Relaxed structures: BaCaZr2O6

In BaCaZr2O6, every Zr atom was replaced by Mn, Sn or Hf. Each began in the structure of BaCaZr2O6, and the atoms and the lattice relaxed within its symmetry.

BaCaMn2O6 (P4/mmm), spin-polarized, not the ground state, unstable to distortion according to a learned potential, relaxed in PBE (VASP):
{"group": "P4/mmm", "cell": {"a": 5.484, "c": 3.84}, "sites": [["Ba", "1c", 0.5, 0.5, 0], ["Ca", "1a", 0, 0, 0], ["Mn", "2e", 0, 0.5, 0.5], ["O", "2f", 0, 0.5, 0], ["O", "4k", 0.2386, 0.2386, 0.5]]}

BaCaSn2O6 (P4/mmm), unstable to distortion according to a learned potential, relaxed in PBE (VASP):
{"group": "P4/mmm", "cell": {"a": 5.842, "c": 4.117}, "sites": [["Ba", "1c", 0.5, 0.5, 0], ["Ca", "1a", 0, 0, 0], ["O", "2f", 0, 0.5, 0], ["O", "4k", 0.2425, 0.2425, 0.5], ["Sn", "2e", 0, 0.5, 0.5]]}
